Relaxed structures: BaLa2Se3

In BaLa2Se3, every La atom was replaced by Nd, Sm or Gd. Each began in the structure of BaLa2Se3, and the atoms and the lattice relaxed within its symmetry.

BaLa2Se3 (P-3m1), relaxed in PBEsol (our DFT code):
{"group": "P-3m1", "cell": {"a": 4.338, "c": 10.821}, "sites": [["Ba", "1a", 0, 0, 0], ["La", "2d", "1/3", "2/3", 0.3459], ["Se", "1b", 0, 0, 0.5], ["Se", "2d", "1/3", "2/3", 0.8144]]}

BaLa2Se3 (P-3m1), relaxed in LDA+U (VASP):
{"group": "P-3m1", "cell": {"a": 4.306, "c": 10.748}, "sites": [["Ba", "1a", 0, 0, 0], ["La", "2d", "1/3", "2/3", 0.3453], ["Se", "1b", 0, 0, 0.5], ["Se", "2d", "1/3", "2/3", 0.8147]]}

BaSm2Se3 (P-3m1), spin-polarized, relaxed in r2SCAN (our DFT code):
{"group": "P-3m1", "cell": {"a": 4.422, "c": 10.961}, "sites": [["Ba", "1a", 0, 0, 0], ["Se", "1b", 0, 0, 0.5], ["Se", "2d", "1/3", "2/3", 0.814], ["Sm", "2d", "1/3", "2/3", 0.3413]]}

BaGd2Se3 (P-3m1), spin-polarized, not the ground state, relaxed in LDA+U (VASP):
{"group": "P-3m1", "cell": {"a": 4.157, "c": 10.484}, "sites": [["Ba", "1a", 0, 0, 0], ["Gd", "2d", "1/3", "2/3", 0.3494], ["Se", "1b", 0, 0, 0.5], ["Se", "2d", "1/3", "2/3", 0.8036]]}

BaGd2Se3 (P-3m1), spin-polarized, not the ground state, relaxed in r2SCAN (our DFT code):
{"group": "P-3m1", "cell": {"a": 4.251, "c": 10.689}, "sites": [["Ba", "1a", 0, 0, 0], ["Gd", "2d", "1/3", "2/3", 0.3502], ["Se", "1b", 0, 0, 0.5], ["Se", "2d", "1/3", "2/3", 0.8026]]}

BaGd2Se3 (P-3m1), held on the lattice of BaLa2Se3, spin-polarized, relaxed in PBEsol (our DFT code):
{"group": "P-3m1", "cell": {"a": 4.338, "c": 10.821}, "sites": [["Ba", "1a", 0, 0, 0], ["Gd", "2d", "1/3", "2/3", 0.3494], ["Se", "1b", 0, 0, 0.5], ["Se", "2d", "1/3", "2/3", 0.8019]]}

BaGd2Se3 (P-3m1), held on the lattice of BaLa2Se3, spin-polarized, relaxed in r2SCAN (our DFT code):
{"group": "P-3m1", "cell": {"a": 4.406, "c": 10.969}, "sites": [["Ba", "1a", 0, 0, 0], ["Gd", "2d", "1/3", "2/3", 0.352], ["Se", "1b", 0, 0, 0.5], ["Se", "2d", "1/3", "2/3", 0.8]]}
